In4Ag3AuAs8 (P-1)

This crystal was modelled from InAuAs2 (C2/m) by replacing 75% of the Au by Ag in an ordered pattern.

How was it computed?
The geometry is from PBEsol (VASP, 450 eV cutoff) under symmetry constraints. Values from the machine-learned potential PET-MAD-S 1.6 follow a separate relaxation.

Computing times, on virtual CPUs of a shared Intel Xeon server
Method | k-points | One run
PBEsol (VASP) | 6×5×5 | 2.9 min on 8 CPUs
PET-MAD-S 1.6 | n/a | under 1 s on 1 CPU
One run is the wall time to compute the 16-atom cell from scratch, at fixed geometry with those k-points, plus any analysis of its bands, orbitals and charges, which differs between methods.

The density of states is a broadened average over interpolated bands, and can be 20% or more from the value at the Fermi level itself.

Where are the atoms?
The crystal is triclinic, P-1 (No. 2), with a = 6.315 Å, b = 7.997 Å, c = 8.465 Å, α = 61.8°, β = 69.3°, γ = 71.6°. Its sites are As 2i (0.010, 0.116, 0.836), 2i (0.240, 0.383, 0.414), 2i (0.512, 0.116, 0.336), 2i (0.259, 0.615, 0.086); In 2i (0.365, 0.250, 0.877), 2i (0.879, 0.249, 0.370); Ag 2i (0.744, 0.008, 0.747), 1h (1/2, 1/2, 1/2); Au 1c (0, 1/2, 0).

What does the calculation predict?
Property | Method and value
Formation energy (eV/atom) | PBEsol gives −0.011, PET-MAD-S 1.6 gives −0.031
Volume per atom (Å³) | PBEsol gives 21.68, PET-MAD-S 1.6 gives 22.86
Bulk modulus (GPa) | PET-MAD-S 1.6 gives 43
Density of states within 0.4 eV of E_F (states/eV per atom) | PBEsol gives 0.28

It has no band gap in PBEsol.

What is known of its stability?
At 0 K, PET-MAD-S 1.6 finds no imaginary vibration in a supercell of 32 atoms.